Relaxed structures: NbMo2

The amount of Sn in strained NbMo2 was varied, by putting it in place of one Nb atom in cells of 27, 18 and 12 atoms. In each cell the atoms and the lattice normal to the strained plane relaxed.

NbMo2 (P-3m1), under +2.4% of biaxial strain in the (0001) plane ({111} on the underlying cubic axes), relaxed in PBEsol (VASP):
{"group": "P-3m1", "cell": {"a": 4.575, "c": 2.699}, "sites": [["Mo", "2d", "1/3", "2/3", 0.3401], ["Nb", "1a", 0, 0, 0]]}

NbMo2 (P-3m1), under +2.4% of biaxial strain in the (0001) plane ({111} on the underlying cubic axes), relaxed in revTPSS (VASP):
{"group": "P-3m1", "cell": {"a": 4.575, "c": 2.723}, "sites": [["Mo", "2d", "1/3", "2/3", 0.34], ["Nb", "1a", 0, 0, 0]]}

Sn substituting for Nb in NbMo2 (P-3m1), under +2.4% of biaxial strain in the (0001) plane ({111} on the underlying cubic axes), 11.1% Sn, relaxed in PBEsol (VASP):
{"group": "R-3m", "cell": {"a": 13.726, "c": 8.141}, "sites": [["Mo", "18h", 0.1068, 0.5534, 0.5507], ["Mo", "18h", 0.111, 0.222, 0.553], ["Mo", "18h", 0.111, 0.222, 0.22], ["Nb", "6c", 0, 0, 0.3377], ["Nb", "18f", 0, 0.334, 0], ["Sn", "3a", 0, 0, 0]]}

Sn substituting for Nb in NbMo2 (P-3m1), under +2.4% of biaxial strain in the (0001) plane ({111} on the underlying cubic axes), 16.7% Sn, relaxed in PBEsol (VASP):
{"group": "R-3", "cell": {"a": 7.925, "c": 16.314}, "sites": [["Mo", "18f", 0.0005, 0.3397, 0.0581], ["Mo", "18f", 0.0012, 0.6715, 0.1097], ["Nb", "3b", 0, 0, 0.5], ["Nb", "6c", 0, 0, 0.1706], ["Nb", "6c", 0, 0, 0.3351], ["Sn", "3a", 0, 0, 0]]}

Sn substituting for Nb in NbMo2 (P-3m1), under +2.4% of biaxial strain in the (0001) plane ({111} on the underlying cubic axes), 25% Sn, relaxed in PBEsol (VASP):
{"group": "C2/m", "cell": {"a": 5.458, "b": 9.151, "c": 8.365, "beta": 108.68}, "sites": [["Mo", "4i", 0.0019, 0, 0.3404], ["Mo", "4i", 0.0061, 0.5, 0.6672], ["Mo", "8j", 0.2378, 0.244, 0.8301], ["Nb", "2b", 0, 0.5, 0], ["Nb", "4f", 0.25, 0.25, 0.5], ["Sn", "2a", 0, 0, 0]]}

Sn substituting for Nb in NbMo2 (P-3m1), under +2.4% of biaxial strain in the (0001) plane ({111} on the underlying cubic axes), 25% Sn, relaxed in revTPSS (VASP):
{"group": "C2/m", "cell": {"a": 5.498, "b": 9.151, "c": 8.373, "beta": 108.83}, "sites": [["Mo", "4i", 0.0016, 0, 0.3401], ["Mo", "4i", 0.0062, 0.5, 0.6674], ["Mo", "8j", 0.2378, 0.2441, 0.8303], ["Nb", "2b", 0, 0.5, 0], ["Nb", "4f", 0.25, 0.25, 0.5], ["Sn", "2a", 0, 0, 0]]}
